Relaxed structures: BiSbO4

Films of BiSbO4 with (010) faces were cut to different thicknesses. Each has the bulk's composition, and bare surfaces. Indices refer to the conventional cell of the ordered crystal (Cmmm). On the tetragonal axes of the simpler crystal in which Sb and Bi aren't told apart, (010) is of the type {110}. The in-plane lattice was held at the bulk's, and all atoms relaxed.

The (010) surface of BiSbO4 (Cmmm), 3.7 Å film, relaxed in PBE (VASP):
6
Lattice="7.195 0 0 0 3.3096 0 0 0 15.5845" pbc="T T F"
O 0 0 6.51
Bi 3.597 0 7.792
Sb 0 1.655 7.792
O 2.068 1.655 7.792
O 5.127 1.655 7.792
O 0 0 9.074

The (010) surface of BiSbO4 (Cmmm), 7.4 Å film, relaxed in PBE (VASP):
12
Lattice="7.195 0 0 0 3.3096 0 0 0 19.3015" pbc="T T F"
O 0 0 6.759
Bi 3.597 0 7.795
Sb 0 1.655 7.94
O 2.001 1.655 7.994
O 5.194 1.655 7.994
O 0 0 9.329
O 3.597 0 9.973
O 1.596 1.655 11.308
O 5.599 1.655 11.308
Sb 3.597 1.655 11.362
Bi 0 0 11.507
O 3.597 0 12.543

The (010) surface of BiSbO4 (Cmmm), 11.2 Å film, relaxed in PBE (VASP):
18
Lattice="7.195 0 0 0 3.3096 0 0 0 23.0185" pbc="T T F"
O 0 0 6.621
Sb 0 1.655 7.842
Bi 3.597 0 7.898
O 2.013 1.655 7.993
O 5.182 1.655 7.993
O 0 0 9.178
O 3.597 0 10.193
Bi 0 0 11.509
O 1.649 1.655 11.509
Sb 3.597 1.655 11.509
O 5.546 1.655 11.509
O 3.597 0 12.826
O 0 0 13.841
O 2.013 1.655 15.026
O 5.182 1.655 15.026
Bi 3.597 0 15.121
Sb 0 1.655 15.176
O 0 0 16.397

The (010) surface of BiSbO4 (Cmmm), 14.9 Å film, relaxed in PBE (VASP):
24
Lattice="7.195 0 0 0 3.3096 0 0 0 26.7354" pbc="T T F"
O 0 0 6.687
Bi 3.597 0 7.736
Sb 0 1.655 7.885
O 2.012 1.655 7.953
O 5.183 1.655 7.953
O 0 0 9.252
O 3.597 0 9.949
O 1.62 1.655 11.305
Sb 3.597 1.655 11.3
O 5.575 1.655 11.305
Bi 0 0 11.491
O 3.597 0 12.535
O 0 0 14.201
Bi 3.597 0 15.244
Sb 0 1.655 15.436
O 1.977 1.655 15.43
O 5.218 1.655 15.43
O 0 0 16.786
O 3.597 0 17.484
O 1.585 1.655 18.782
O 5.61 1.655 18.782
Sb 3.597 1.655 18.85
Bi 0 0 18.999
O 3.597 0 20.048
